Crystal record: LiZnCoF6 (P42nm)

The starting structure is that of LiZnRhF6 (P42nm), with Rh replaced by Co.

Method
VASP relaxed the atoms and the lattice in PBE+U, with PBE PAW potentials (Li_sv, F, Co, Zn), a 520 eV cutoff, Gaussian smearing of 0.05 eV, U = 3.32 eV on Co d and 5×5×3 k-points along the computed cell's own vectors. r2SCAN was run once at that geometry, with no U, from the same starting spins. The spins are collinear and spin–orbit coupling is left out, so no moment has an orbital part. An atom's moment is the part within a sphere round it, so the atoms' moments needn't add up to the cell's. In a test, such moments on V to Ni lay typically 0.2 to 0.4 μB from measured ordered moments. In a test, a search of spin orders like the one below ended with antiparallel spins for three in four known antiferromagnets, and with parallel ones for seven in eight ferromagnets.

Computing times, on virtual CPUs of a shared Intel Xeon server
Method | k-points | Work | Runs | Total CPU time
PBE+U (VASP) | 5×5×3 | 1 cell of 18 atoms, relaxed | 9 | 76 min
r2SCAN (VASP) | 5×5×3 | 1 cell of 18 atoms, fixed geometry | 1 | 50 min
A total includes any relaxation, mostly from another method's geometry, and further runs for band edges, spin states, other properties or references, whose cells and meshes can differ.

The PBE+U formation energy is against the pure elements, each relaxed by the same method but with no U on Co. It includes the fitted corrections of Wang et al. (2021) that the Materials Project uses: −0.462 eV for each F and −1.638 eV for each Co. In a test on known compounds, such values lay typically 0.05 eV per atom from measured enthalpies, and over 0.18 in one case of ten. It doesn't show whether the crystal is stable against other compounds.

Results
Property | Method and value
Net spin moment of the 18-atom cell | PBE+U gives 8.00 μB, r2SCAN gives 8.00 μB
Formation energy | PBE+U gives −2.578 eV/atom
Volume | PBE+U gives 11.32 Å³ per atom

In PBE+U the state given has parallel spins, and a gap at the computed k-points. Its spins started with sizes of 4 μB on Co. The crystal was first relaxed from a start with parallel spins, and one other pattern of signs was then tried at that geometry. The first state is the one given. The other had antiparallel spins that cancel, and lay within 1 meV per atom of Co of it, above or below. So small a difference leaves the true order open. The same was done from low starting moments on Co, which ended 46 meV per atom higher, with no moment on Co. The relaxation kept the symmetry of the atoms and their starting spins. Any distortions of under 0.02 Å were then averaged out.

Structure
The crystal is tetragonal (P42nm). Its 18-atom cell in POSCAR format:
LiZnCoF6
1.0
4.6749 0 0
0 4.6749 0
0 0 9.3247
Li F Co Zn
2 12 2 2
Direct
0.5 0.5 0.504
0 0 0.004
0.1948 0.8052 0.4916
0.8052 0.1948 0.4916
0.3052 0.3052 0.9916
0.6948 0.6948 0.9916
0.1943 0.8057 0.1744
0.8057 0.1943 0.1744
0.3057 0.3057 0.6744
0.6943 0.6943 0.6744
0.7859 0.2141 0.8323
0.2141 0.7859 0.8323
0.7141 0.7141 0.3323
0.2859 0.2859 0.3323
0.5 0.5 0.8336
0 0 0.3336
0.5 0.5 0.1659
0 0 0.6659

Spin moments in μB, in the same order of atoms:
PBE+U: 0.00 0.00 0.10 0.10 0.10 0.10 0.09 0.09 0.09 0.09 0.13 0.13 0.13 0.13 3.27 3.27 0.02 0.02
r2SCAN: 0.00 0.00 0.11 0.11 0.11 0.11 0.10 0.10 0.10 0.10 0.14 0.14 0.14 0.14 3.24 3.24 0.02 0.02